Trigonal CuScSi2O6 from first principles

CuScSi2O6 was built from CuInGe2O6 (R3; itself made from ZnSnO3 by substitution) by replacing Ge by Si, then replacing In by Sc.

We optimised the atoms and lattice with plane-wave r2SCAN in our DFT code, keeping the symmetry. For comparison we relaxed it with the hybrid HSE06 (our DFT code), PBEsol (our DFT code) and the machine-learned potential SevenNet-0.

Computing times, on virtual CPUs of a shared Intel Xeon server
Method | k-points | One run
r2SCAN (our DFT code) | 7×7×7 | 2.3 min on 1 CPU
PBEsol (our DFT code) | 7×7×7 | 84 s on 1 CPU
OFR2 (VASP) | 7×7×7 | not given
r2SCAN (our DFT code, second run) | 7×7×7 | 2.1 min on 1 CPU
HSEsol (VASP) | 4×4×4 | not given
HSE06 (our DFT code) | 7×7×7 | 4.4 min on 4 CPUs
SevenNet-0 | n/a | 1 s on 1 CPU
One run is the wall time to compute the 10-atom cell from scratch, at fixed geometry with those k-points, plus any analysis of its bands, orbitals and charges, which differs between methods.

A machine-learned potential finds that this structure, once disturbed, distorts and gains at least 5 meV per atom.

Property | r2SCAN | HSE06 | PBEsol | SevenNet-0
Band gap (eV) | 1.14 | 3.02 | 0.98 | n/a
Formation energy (eV/atom) | −2.512 | −2.422 | −2.393 | −2.261
Volume per atom (Å³) | 8.52 | 8.49 | 8.52 | 8.88
Harmonic-mean electron mass (m_e) | 0.894 | 0.804 | 0.792 | n/a
Highest TO phonon at Γ (cm⁻¹) | 869 | 883 | 835 | 808

In r2SCAN the gap is indirect; the valence edge is mainly Cu d; the conduction edge is mainly Sc d.

At 0 K, r2SCAN finds it unstable, with imaginary vibration at the zone centre (down to 136i cm⁻¹).

data_CuScSi2O6
_symmetry_space_group_name_H-M 'R32'
_symmetry_Int_Tables_number 155
_cell_length_a 4.932
_cell_length_b 4.932
_cell_length_c 12.132
_cell_angle_alpha 90
_cell_angle_beta 90
_cell_angle_gamma 120
loop_
_atom_site_label
_atom_site_fract_x
_atom_site_fract_y
_atom_site_fract_z
O1 0 0.4208 0.5
O2 0 0.5856 0
Cu1 0 0 0.5
Si1 0 0 0.2493
Sc1 0 0 0

Sc has 3 O at 2.04 Å; Si has 6 O at 1.78 to 1.80 Å; Cu has 3 O at 2.08 Å.